Relaxed structures: MgAg2TeSe4

One point defect at a time was put into MgAg2TeSe4: Mg vacancy; Se-on-Ag antisite (site 1 of 2). The perfect cell has 32 atoms. Its lattice was held, and the atoms relaxed.

A neutral Mg vacancy in MgAg2TeSe4 (Imma), 32-atom cell, relaxed in r2SCAN:
{"group": "P2/m", "cell": {"a": 7.929, "b": 8.026, "c": 11.276, "beta": 90.0}, "sites": [["Ag", "1a", 0, 0, 0], ["Ag", "1d", 0.5, 0, 0], ["Ag", "1f", 0, 0.5, 0.5], ["Ag", "1h", 0.5, 0.5, 0.5], ["Ag", "4o", 0.2484, 0.2515, 0.2475], ["Mg", "1c", 0, 0, 0.5], ["Mg", "1e", 0.5, 0.5, 0], ["Mg", "1g", 0.5, 0, 0.5], ["Se", "2m", 0.0047, 0, 0.2579], ["Se", "2m", 0.4919, 0, 0.267], ["Se", "2n", 0.0015, 0.5, 0.7524], ["Se", "2n", 0.4959, 0.5, 0.2446], ["Se", "4o", 0.2497, 0.2403, 0.4996], ["Se", "4o", 0.2744, 0.2346, 0.0029], ["Te", "4o", 0.2498, 0.2508, 0.7452]]}

A neutral Mg vacancy in MgAg2TeSe4 (Imma), 32-atom cell, relaxed in PBEsol:
{"group": "P2/m", "cell": {"a": 7.818, "b": 7.924, "c": 11.145, "beta": 90.0}, "sites": [["Ag", "1a", 0, 0, 0], ["Ag", "1d", 0.5, 0, 0], ["Ag", "1f", 0, 0.5, 0.5], ["Ag", "1h", 0.5, 0.5, 0.5], ["Ag", "4o", 0.2496, 0.2507, 0.2483], ["Mg", "1c", 0, 0, 0.5], ["Mg", "1e", 0.5, 0.5, 0], ["Mg", "1g", 0.5, 0, 0.5], ["Se", "2m", 0.0098, 0, 0.2558], ["Se", "2m", 0.4881, 0, 0.264], ["Se", "2n", 0.0094, 0.5, 0.2582], ["Se", "2n", 0.4907, 0.5, 0.2465], ["Se", "4o", 0.2507, 0.2442, 0.4963], ["Se", "4o", 0.2691, 0.2339, 0.0046], ["Te", "4o", 0.2494, 0.2503, 0.7477]]}

A neutral Se-on-Ag antisite (site 1 of 2) in MgAg2TeSe4 (Imma), 32-atom cell, relaxed in r2SCAN:
{"group": "P2/m", "cell": {"a": 8.026, "b": 7.929, "c": 11.276, "beta": 90.0}, "sites": [["Ag", "1a", 0, 0, 0], ["Ag", "1f", 0, 0.5, 0.5], ["Ag", "1h", 0.5, 0.5, 0.5], ["Ag", "4o", 0.2484, 0.2546, 0.2504], ["Mg", "4o", 0.2481, 0.2504, 0.7509], ["Se", "1d", 0.5, 0, 0], ["Se", "2m", 0.0131, 0, 0.7504], ["Se", "2m", 0.4952, 0, 0.7548], ["Se", "2n", 0.0112, 0.5, 0.7502], ["Se", "2n", 0.4857, 0.5, 0.7496], ["Se", "4o", 0.2487, 0.242, 0.9964], ["Se", "4o", 0.2506, 0.2542, 0.5065], ["Te", "1b", 0, 0.5, 0], ["Te", "1c", 0, 0, 0.5], ["Te", "1e", 0.5, 0.5, 0], ["Te", "1g", 0.5, 0, 0.5]]}

A neutral Se-on-Ag antisite (site 1 of 2) in MgAg2TeSe4 (Imma), 32-atom cell, relaxed in PBEsol:
{"group": "P2/m", "cell": {"a": 7.924, "b": 7.818, "c": 11.145, "beta": 90.0}, "sites": [["Ag", "1a", 0, 0, 0], ["Ag", "1f", 0, 0.5, 0.5], ["Ag", "1h", 0.5, 0.5, 0.5], ["Ag", "4o", 0.2503, 0.2524, 0.2494], ["Mg", "4o", 0.247, 0.2513, 0.7497], ["Se", "1d", 0.5, 0, 0], ["Se", "2m", 0.0068, 0, 0.7527], ["Se", "2m", 0.4976, 0, 0.7553], ["Se", "2n", 0.0041, 0.5, 0.7474], ["Se", "2n", 0.4909, 0.5, 0.7467], ["Se", "4o", 0.2476, 0.2391, 0.9973], ["Se", "4o", 0.2501, 0.2604, 0.5039], ["Te", "1b", 0, 0.5, 0], ["Te", "1c", 0, 0, 0.5], ["Te", "1e", 0.5, 0.5, 0], ["Te", "1g", 0.5, 0, 0.5]]}
